Crystal record: K6CdCl8 (Fm-3m)

This crystal was modelled from Na6CdCl8 (Fm-3m) by replacing Na by K.

Method
We optimised the atoms and lattice with plane-wave PBE in Quantum ESPRESSO, keeping the symmetry. We then ran the hybrid HSE06@PBE (GPAW) and PBEsol (VASP) on the result. For comparison we relaxed it with the machine-learned potential PET-MAD-S 1.6.

Computing times, on virtual CPUs of a shared server
Method | k-points | One run
PBE (Quantum ESPRESSO) | 4×4×4 | 4.2 min on 6 CPUs
PBEsol (VASP) | 4×4×4 | not given
HSE06@PBE (GPAW) | 2×2×2 | not given
PET-MAD-S 1.6 | n/a | under 1 s on 1 CPU
One run is the wall time to compute the 15-atom cell from scratch, at fixed geometry with those k-points, plus any analysis of its bands, orbitals and charges, which differs between methods.

Structure
Cubic, Fm-3m (No. 225), with a = 12.588 Å
K 24d (0, 1/4, 1/4)
Cl 24e (0, 0, 0.2151), 8c (1/4, 1/4, 1/4)
Cd 4a (0, 0, 0)

K has 6 Cl at 3.15 to 3.18 Å; Cd has 6 Cl at 2.71 Å.

Stability
At 0 K, PET-MAD-S 1.6 finds no imaginary vibration at the zone centre.

Properties
Property | Method and value
Band gap (eV) | PBE gives 4.07, HSE06@PBE gives 5.37, PBEsol gives 4.02
Formation energy (eV/atom) | PBE gives −1.836, PET-MAD-S 1.6 gives −2.096
Volume per atom (Å³) | PBE gives 33.24, PET-MAD-S 1.6 gives 32.15
Bulk modulus (GPa) | PET-MAD-S 1.6 gives 18
Harmonic-mean electron mass (m_e) | PBEsol gives 0.603

In PBE the gap is nearly direct; the valence edge is mainly Cl p.